Relaxed structures: BN

Shear strain was applied to BN between [11-20] and [1-100]. The strain is the decrease of the right angle between them, in hundredths of a radian. Only the atoms relaxed in the strained cells.

BN (P63/mmc), +1.12% shear strain between [11-20] and [1-100], relaxed in rev-vdW-DF2 (VASP):
{"group": "P2_1/m", "cell": {"a": 2.498, "b": 6.548, "c": 2.51, "beta": 119.52}, "sites": [["B", "2e", 0, 0.25, 0.0022], ["N", "2e", 0.3334, 0.25, 0.6676]]}

BN (P63/mmc), +2.25% shear strain between [11-20] and [1-100], relaxed in rev-vdW-DF2 (VASP):
{"group": "P2_1/m", "cell": {"a": 2.486, "b": 6.548, "c": 2.51, "beta": 119.03}, "sites": [["B", "2e", 0.0001, 0.75, 0.9957], ["N", "2e", 0.3334, 0.25, 0.6684]]}

BN (P63/mmc), +3.38% shear strain between [11-20] and [1-100], relaxed in rev-vdW-DF2 (VASP):
{"group": "P2_1/m", "cell": {"a": 2.473, "b": 6.548, "c": 2.51, "beta": 118.54}, "sites": [["B", "2e", 0.0006, 0.75, 0.9911], ["N", "2e", 0.333, 0.25, 0.6718]]}
